Crystal record: AgFeVO4 (Imma)

The starting structure is that of LiCuVO4 (Imma), with Cu replaced by Fe, and Li replaced by Ag.

Method
VASP relaxed the atoms and the lattice in PBE+U, with PBE PAW potentials (O, V_pv, Fe_pv, Ag), a 520 eV cutoff, Gaussian smearing of 0.05 eV, U = 3.25 eV on V d, U = 5.3 eV on Fe d and 5×5×5 k-points along the computed cell's own vectors. r2SCAN was run once at that geometry, with no U, from the same starting spins. The spins are collinear and spin–orbit coupling is left out, so no moment has an orbital part. An atom's moment is the part within a sphere round it, so the atoms' moments needn't add up to the cell's. In a test, such moments on V to Ni lay typically 0.2 to 0.4 μB from measured ordered moments. In a test, a search of spin orders like the one below ended with antiparallel spins for three in four known antiferromagnets, and with parallel ones for seven in eight ferromagnets.

Computing times, on virtual CPUs of a shared server
Method | k-points | Work | Runs | Total CPU time
PBE+U (VASP) | 5×5×5 | 1 cell of 14 atoms, relaxed | 6 | 7.4 h
r2SCAN (VASP) | 5×5×5 | 1 cell of 14 atoms, fixed geometry | 1 | 36 min
A total includes any relaxation, mostly from another method's geometry, and further runs for band edges, spin states, other properties or references, whose cells and meshes can differ.

The PBE+U formation energy is against the pure elements, each relaxed by the same method but with no U on V or Fe. It includes the fitted corrections of Wang et al. (2021) that the Materials Project uses: −0.687 eV for each O, −1.700 eV for each V and −2.256 eV for each Fe. In a test on known compounds, such values lay typically 0.05 eV per atom from measured enthalpies, and over 0.18 in one case of ten. It doesn't show whether the crystal is stable against other compounds.

Structure
The crystal is orthorhombic (Imma). Its 14-atom cell in extended XYZ format, in Å:
14
Lattice="-2.9957 3.2962 4.3914 2.9957 -3.2962 4.3914 2.9957 3.2962 -4.3914" pbc="T T T"
O 1.497 4.944 -0.146
O 1.497 1.648 0.146
O 1.499 -1.648 4.537
O 1.499 1.648 4.246
O 0 0.272 2.191
O 2.996 3.024 2.2
O 2.996 0.272 2.2
O 0 3.024 2.191
V 0 1.648 3.241
V 2.996 1.648 1.15
Fe 0 0 0
Fe 0 3.296 0
Ag 1.498 1.648 -2.196
Ag 1.498 -1.648 2.196

Spin moments in μB, in the same order of atoms:
PBE+U: 0.02 0.02 0.02 0.02 0.01 0.01 0.01 0.01 0.08 0.08 3.75 3.75 0.00 0.00
r2SCAN: 0.06 0.06 0.06 0.06 0.04 0.04 0.04 0.04 0.04 0.04 3.65 3.65 0.01 0.01

Results
Net spin moment of the 14-atom cell: PBE+U gives 8.00 μB, r2SCAN gives 8.00 μB
Formation energy: PBE+U gives −1.673 eV/atom
Volume: PBE+U gives 12.39 Å³ per atom

In PBE+U the state given has parallel spins, and a gap at the computed k-points. Its spins started with sizes of 3 μB on V and 5 μB on Fe. The crystal was first relaxed from a start with parallel spins, and two other patterns of signs were then tried at that geometry. The first state is the one given. The nearest other had antiparallel spins that cancel, and lay within 1 meV per atom of Fe of it, above or below. So small a difference leaves the true order open. The relaxation kept the symmetry of the atoms and their starting spins. Any distortions of under 0.02 Å were then averaged out.